Crystal record: CsRbSr2P2 (P4mm)

CsRbSr2P2 was built from CsRbSr2As2 (P4mm) by replacing As by P.

How was it computed?
The geometry is from HSE06 (VASP, 450 eV cutoff) under symmetry constraints. Values from r2SCAN (VASP) and the machine-learned potential PET-MAD-S 1.6 follow a separate relaxation.

Computing times, on virtual CPUs of a shared Intel Xeon server
Method | k-points | One run
HSE06 (VASP) | 4×4×3 | 5.2 min on 4 CPUs
r2SCAN (VASP) | 4×4×3 | 94 s on 1 CPU
LAK (VASP) | 4×4×3 | 2.7 min on 1 CPU
LC-ωPBE (VASP) | 3×3×2 | 82 s on 6 CPUs
PET-MAD-S 1.6 | n/a | under 1 s on 1 CPU
One run is the wall time to compute the 6-atom cell from scratch, at fixed geometry with those k-points, plus any analysis of its bands, orbitals and charges, which differs between methods. Semilocal runs correct the energies, forces and stresses of LC-ωPBE (VASP) for a coarse k-mesh, and a single run's time leaves them out.

The formation energy's elemental references include orthorhombic P.

Where are the atoms?
The crystal is tetragonal (P4mm). Its primitive cell in POSCAR format:
CsRbSr2P2
1.0
5.373 0 0
0 5.373 0
0 0 7.9584
P Rb Sr Cs
2 1 2 1
Direct
0 0 0.4383
0.5 0.5 0.8042
0.5 0.5 0.2341
0.5 0 0.62
0 0.5 0.62
0 0 0.002

What does the calculation predict?
Property | Method and value
Band gap (eV) | HSE06 gives 1.65, r2SCAN gives 1.44
Formation energy (eV/atom) | HSE06 gives −0.777, r2SCAN gives −0.891, PET-MAD-S 1.6 gives −0.910
Volume per atom (Å³) | HSE06 gives 38.29, r2SCAN gives 38.32, PET-MAD-S 1.6 gives 38.19
Bulk modulus (GPa) | PET-MAD-S 1.6 gives 20

In HSE06 the gap is indirect; the valence edge is mainly P p. LC-ωPBE typically makes a semiconductor's gap 4.5 eV too wide. The hybrid LC-ωPBE in the program VASP disagrees on the band gap, giving 6.27 eV. All-electron PBEsol in the program FLEUR disagrees on the band gap, giving 0.90 eV.

What is known of its stability?
At 0 K, PBEsol in the program VASP finds a vibration that is very soft or unstable, though PBEsol in the program GPAW finds no imaginary vibration at the zone centre.